Relaxed structures: Pt3PdCoNiSi6

Superlattices of Pt3PdCoNiSi6 and Pt3PdCoNiGe6 were built with (010) interfaces. Each has n planes of Si and then n of Ge, and n was varied. Indices refer to the conventional cell of the ordered crystal (Pm). Each stands free: its atoms and lattice relaxed, so the two kinds of layer share one in-plane lattice. The two pure crystals are given unstrained, in the same structure.

Pt3PdCoNiSi6 (Pm), relaxed in r2SCAN:
{"group": "Pm", "cell": {"a": 4.884, "b": 3.313, "c": 9.925, "beta": 90.09}, "sites": [["Co", "1a", 0.6785, 0, 0.3403], ["Ni", "1a", 0.6785, 0, 0.6605], ["Pd", "1a", 0.6743, 0, 0.9989], ["Pt", "1b", 0.3324, 0.5, 0.172], ["Pt", "1b", 0.3353, 0.5, 0.8244], ["Pt", "1b", 0.3362, 0.5, 0.5036], ["Si", "1a", 0.1464, 0, 0.6636], ["Si", "1a", 0.1511, 0, 0.3364], ["Si", "1a", 0.1629, 0, 0.0002], ["Si", "1b", 0.8337, 0.5, 0.1905], ["Si", "1b", 0.8348, 0.5, 0.4899], ["Si", "1b", 0.8359, 0.5, 0.8198]]}

Pt3PdCoNiSi6 (Pm), relaxed in PBEsol:
{"group": "Pm", "cell": {"a": 4.896, "b": 3.285, "c": 9.871, "beta": 90.08}, "sites": [["Co", "1a", 0.679, 0, 0.3401], ["Ni", "1a", 0.6775, 0, 0.6603], ["Pd", "1a", 0.6727, 0, 0.9993], ["Pt", "1b", 0.3337, 0.5, 0.1721], ["Pt", "1b", 0.3366, 0.5, 0.8245], ["Pt", "1b", 0.3375, 0.5, 0.5034], ["Si", "1a", 0.1456, 0, 0.6634], ["Si", "1a", 0.1512, 0, 0.3365], ["Si", "1a", 0.1612, 0, 0.0003], ["Si", "1b", 0.8341, 0.5, 0.1884], ["Si", "1b", 0.8349, 0.5, 0.491], ["Si", "1b", 0.836, 0.5, 0.8207]]}

Pt3PdCoNiSi6 (Pm), relaxed in HSE06:
{"group": "Pm", "cell": {"a": 4.884, "b": 3.283, "c": 9.896, "beta": 90.09}, "sites": [["Co", "1a", 0.6792, 0, 0.3396], ["Ni", "1a", 0.6776, 0, 0.6614], ["Pd", "1a", 0.6722, 0, 0.9991], ["Pt", "1b", 0.3344, 0.5, 0.1726], ["Pt", "1b", 0.3363, 0.5, 0.8245], ["Pt", "1b", 0.3382, 0.5, 0.5032], ["Si", "1a", 0.1454, 0, 0.6632], ["Si", "1a", 0.1498, 0, 0.3364], ["Si", "1a", 0.1607, 0, 0.0006], ["Si", "1b", 0.8347, 0.5, 0.1899], ["Si", "1b", 0.8348, 0.5, 0.4891], ["Si", "1b", 0.8367, 0.5, 0.8204]]}

Pt3PdCoNiSi6 (Pm), relaxed in HSE12s:
{"group": "Pm", "cell": {"a": 4.874, "b": 3.274, "c": 9.861, "beta": 90.09}, "sites": [["Co", "1a", 0.6792, 0, 0.3394], ["Ni", "1a", 0.6778, 0, 0.6615], ["Pd", "1a", 0.6723, 0, 0.9993], ["Pt", "1b", 0.3351, 0.5, 0.1733], ["Pt", "1b", 0.3363, 0.5, 0.8247], ["Pt", "1b", 0.3391, 0.5, 0.5027], ["Si", "1a", 0.1452, 0, 0.6631], ["Si", "1a", 0.1481, 0, 0.3365], ["Si", "1a", 0.1606, 0, 0.0008], ["Si", "1b", 0.8348, 0.5, 0.4884], ["Si", "1b", 0.835, 0.5, 0.1904], ["Si", "1b", 0.8366, 0.5, 0.8199]]}

Pt3PdCoNiSi3Ge3 (Pm), 1 + 1 superlattice, relaxed in PBEsol:
{"group": "Pm", "cell": {"a": 4.928, "b": 3.387, "c": 10.039, "beta": 90.06}, "sites": [["Co", "1a", 0.3221, 0, 0.6602], ["Ge", "1a", 0.8407, 0, 0.6637], ["Ge", "1a", 0.8413, 0, 0.9996], ["Ge", "1a", 0.8535, 0, 0.3361], ["Ni", "1a", 0.3282, 0, 0.339], ["Pd", "1a", 0.332, 0, 0.0015], ["Pt", "1b", 0.6552, 0.5, 0.4959], ["Pt", "1b", 0.6589, 0.5, 0.1746], ["Pt", "1b", 0.659, 0.5, 0.8293], ["Si", "1b", 0.169, 0.5, 0.5105], ["Si", "1b", 0.1696, 0.5, 0.8107], ["Si", "1b", 0.1705, 0.5, 0.1789]]}

Pt3PdCoNiSi3Ge3 (Pm), 1 + 1 superlattice, relaxed in HSE06:
{"group": "Pm", "cell": {"a": 4.909, "b": 3.389, "c": 10.09, "beta": 90.1}, "sites": [["Co", "1a", 0.3224, 0, 0.661], ["Ge", "1a", 0.8404, 0, 0.6638], ["Ge", "1a", 0.8423, 0, 0.9992], ["Ge", "1a", 0.8538, 0, 0.3364], ["Ni", "1a", 0.329, 0, 0.3365], ["Pd", "1a", 0.3333, 0, 0.0024], ["Pt", "1b", 0.6537, 0.5, 0.4959], ["Pt", "1b", 0.6579, 0.5, 0.8289], ["Pt", "1b", 0.6604, 0.5, 0.1744], ["Si", "1b", 0.1683, 0.5, 0.5132], ["Si", "1b", 0.1685, 0.5, 0.809], ["Si", "1b", 0.1701, 0.5, 0.1793]]}

Pt3PdCoNiSi3Ge3 (Pm), 1 + 1 superlattice, relaxed in HSE12s:
{"group": "Pm", "cell": {"a": 4.901, "b": 3.373, "c": 10.081, "beta": 90.14}, "sites": [["Co", "1a", 0.3225, 0, 0.6612], ["Ge", "1a", 0.8413, 0, 0.6638], ["Ge", "1a", 0.8424, 0, 0.999], ["Ge", "1a", 0.854, 0, 0.3366], ["Ni", "1a", 0.3288, 0, 0.336], ["Pd", "1a", 0.3332, 0, 0.002], ["Pt", "1b", 0.6527, 0.5, 0.4961], ["Pt", "1b", 0.6574, 0.5, 0.8283], ["Pt", "1b", 0.6608, 0.5, 0.1742], ["Si", "1b", 0.1683, 0.5, 0.5142], ["Si", "1b", 0.1683, 0.5, 0.8088], ["Si", "1b", 0.1705, 0.5, 0.1798]]}

Pt3PdCoNiSi3Ge3 (P1), 2 + 2 superlattice, relaxed in PBEsol:
24
Lattice="-0.0062 4.9733 -0.0038 -0.0001 -0.0051 6.6677 10.1121 -0.0005 -0.0002" pbc="T T T"
Ge 0.012 0.805 0.001
Ge 1.905 4.108 1.66
Ge 4.947 4.106 1.669
Ge 8.288 4.122 1.659
Pt 1.723 1.652 1.791
Pt 5.091 1.662 1.807
Pt 8.354 1.67 1.787
Si 10.108 0.802 3.348
Si 3.391 0.734 3.368
Si 6.725 0.707 3.358
Ni 6.69 3.382 3.43
Pd 10.102 3.374 3.41
Co 3.417 3.392 3.453
Pt 1.723 1.658 4.892
Pt 5.088 1.684 4.872
Pt 8.353 1.664 4.898
Si 1.863 4.146 4.983
Si 8.307 4.142 4.982
Si 4.985 4.155 4.969
Co 3.44 3.361 6.533
Ge 3.403 0.843 6.642
Ni 6.666 3.344 6.55
Pd 10.099 3.295 6.584
Ge 6.703 0.794 6.653

Pt3PdCoNiSi3Ge3 (P1), 2 + 2 superlattice, relaxed in HSE06:
24
Lattice="-0.0068 4.9567 -0.0017 0.0001 -0.0023 6.6966 10.106 -0.0017 0.0001" pbc="T T T"
Ge 1.893 4.11 1.676
Ge 4.938 4.109 1.679
Ge 8.293 4.119 1.682
Pt 1.72 1.657 1.791
Pt 5.095 1.669 1.8
Pt 8.344 1.669 1.789
Si 3.394 0.731 3.375
Si 6.712 0.713 3.377
Si -0.001 0.804 3.369
Co 3.418 3.376 3.427
Ni 6.685 3.376 3.438
Pd 10.095 3.362 3.431
Pt 1.734 1.655 4.918
Pt 5.079 1.68 4.91
Pt 8.344 1.658 4.921
Si 1.906 4.128 4.998
Si 4.944 4.13 4.992
Si 8.288 4.131 4.997
Co 3.427 3.344 6.606
Ni 6.687 3.327 6.597
Pd 10.084 3.278 6.619
Ge 0.015 0.792 6.687
Ge 3.396 0.831 6.676
Ge 6.702 0.777 6.678

Pt3PdCoNiGe6 (Pm), relaxed in PBEsol:
{"group": "Pm", "cell": {"a": 5.025, "b": 3.394, "c": 10.304, "beta": 90.09}, "sites": [["Co", "1a", 0.6756, 0, 0.3405], ["Ge", "1a", 0.1559, 0, 0.6645], ["Ge", "1a", 0.161, 0, 0.0003], ["Ge", "1a", 0.1693, 0, 0.3359], ["Ge", "1b", 0.8279, 0.5, 0.1868], ["Ge", "1b", 0.828, 0.5, 0.8212], ["Ge", "1b", 0.8309, 0.5, 0.4914], ["Ni", "1a", 0.6723, 0, 0.6602], ["Pd", "1a", 0.6645, 0, 0.9987], ["Pt", "1b", 0.3361, 0.5, 0.1691], ["Pt", "1b", 0.3376, 0.5, 0.8264], ["Pt", "1b", 0.3409, 0.5, 0.505]]}

Pt3PdCoNiGe6 (Pm), relaxed in HSE06:
{"group": "Pm", "cell": {"a": 5.006, "b": 3.405, "c": 10.351, "beta": 90.12}, "sites": [["Co", "1a", 0.6741, 0, 0.3395], ["Ge", "1a", 0.1554, 0, 0.6642], ["Ge", "1a", 0.1611, 0, 0.0006], ["Ge", "1a", 0.1688, 0, 0.3358], ["Ge", "1b", 0.8291, 0.5, 0.1882], ["Ge", "1b", 0.8295, 0.5, 0.821], ["Ge", "1b", 0.8306, 0.5, 0.4891], ["Ni", "1a", 0.6718, 0, 0.6625], ["Pd", "1a", 0.6646, 0, 0.9983], ["Pt", "1b", 0.3366, 0.5, 0.1694], ["Pt", "1b", 0.3373, 0.5, 0.8262], ["Pt", "1b", 0.341, 0.5, 0.5051]]}

Pt3PdCoNiGe6 (Pm), relaxed in HSE12s:
{"group": "Pm", "cell": {"a": 4.994, "b": 3.4, "c": 10.317, "beta": 90.15}, "sites": [["Co", "1a", 0.6737, 0, 0.3393], ["Ge", "1a", 0.1554, 0, 0.6641], ["Ge", "1a", 0.1611, 0, 0.0007], ["Ge", "1a", 0.1683, 0, 0.3358], ["Ge", "1b", 0.8291, 0.5, 0.1884], ["Ge", "1b", 0.8294, 0.5, 0.8206], ["Ge", "1b", 0.8303, 0.5, 0.4885], ["Ni", "1a", 0.6723, 0, 0.6628], ["Pd", "1a", 0.665, 0, 0.9986], ["Pt", "1b", 0.3368, 0.5, 0.1698], ["Pt", "1b", 0.3371, 0.5, 0.8265], ["Pt", "1b", 0.3414, 0.5, 0.505]]}
